Trigonal ScTi2CrO6 from first principles

ScTi2CrO6 was modelled from ScTi2VO6 (R3) by replacing V by Fe, then replacing Fe by Cr.

How was it computed?
VASP relaxed the cell in r2SCAN, with PBE PAW potentials (O, Sc_sv, Ti_sv, Cr), a 520 eV cutoff, Gaussian smearing of 0.1 eV. A copy was also relaxed with the machine-learned potential SevenNet-0.

Computing times, on virtual CPUs of a shared Intel Xeon server
Method | k-points | One run
r2SCAN (VASP) | 7×7×7 | not given
r2SCAN (GPAW) | 7×7×7 | 8.3 min on 8 CPUs
MS0 (VASP) | 7×7×7 | not given
HSE06 (VASP) | 6×6×6 | not given
SevenNet-0 | n/a | under 1 s on 1 CPU
PBEsol+DMFT (w2dynamics) | 8×8×8 | not given
One run is the wall time to compute the 10-atom cell from scratch, at fixed geometry with those k-points, plus any analysis of its bands, orbitals and charges, which differs between methods. HSE06 (VASP) takes its exact exchange from every second k-point along each axis. DMFT's k-points and times are for primitive cells, which can have fewer atoms, and one run covers its bands and all the iterations of its loop.

A machine-learned potential finds that this structure, once disturbed, distorts and gains at least 8 meV per atom. r2SCAN tends to overstate a metal's moments. r2SCAN often misses the gap of magnetic compounds like this one. The spins were started parallel, and another order may lie lower.

Where are the atoms?
The crystal is trigonal (R3). Its primitive cell in POSCAR format:
ScTi2CrO6
1.0
0 2.9712 -4.6246
2.5732 -1.4856 -4.6246
-2.5732 -1.4856 -4.6246
O Sc Ti Cr
6 1 2 1
Direct
0.3152 0.5907 0.9131
0.9131 0.3152 0.5907
0.5907 0.9131 0.3152
0.7972 0.4243 0.1062
0.1062 0.7972 0.4243
0.4243 0.1062 0.7972
0.0023 0.0023 0.0023
0.2041 0.2041 0.2041
0.7098 0.7098 0.7098
0.5132 0.5132 0.5132

What does the calculation predict?
Property | Method and value
Volume per atom (Å³) | SevenNet-0 gives 11.18

Dynamical mean-field theory (PBEsol+DMFT in w2dynamics; U = 5.7 eV and J = 0.7 eV on Cr d; U = 4.6 eV and J = 0.57 eV on Ti d; a static U of 8 eV on O p) describes the paramagnet at 600 K. Such results depend on U and J, and some true Mott insulators stay metals. The paramagnet is a metal whose carriers scatter off the localised d electrons of Cr, so no mass enhancement is given. It has unscreened d moments of up to 2.9 μB.

What is known of its stability?
At 0 K, SevenNet-0 finds it unstable, with imaginary vibration at the zone centre (down to 43i cm⁻¹).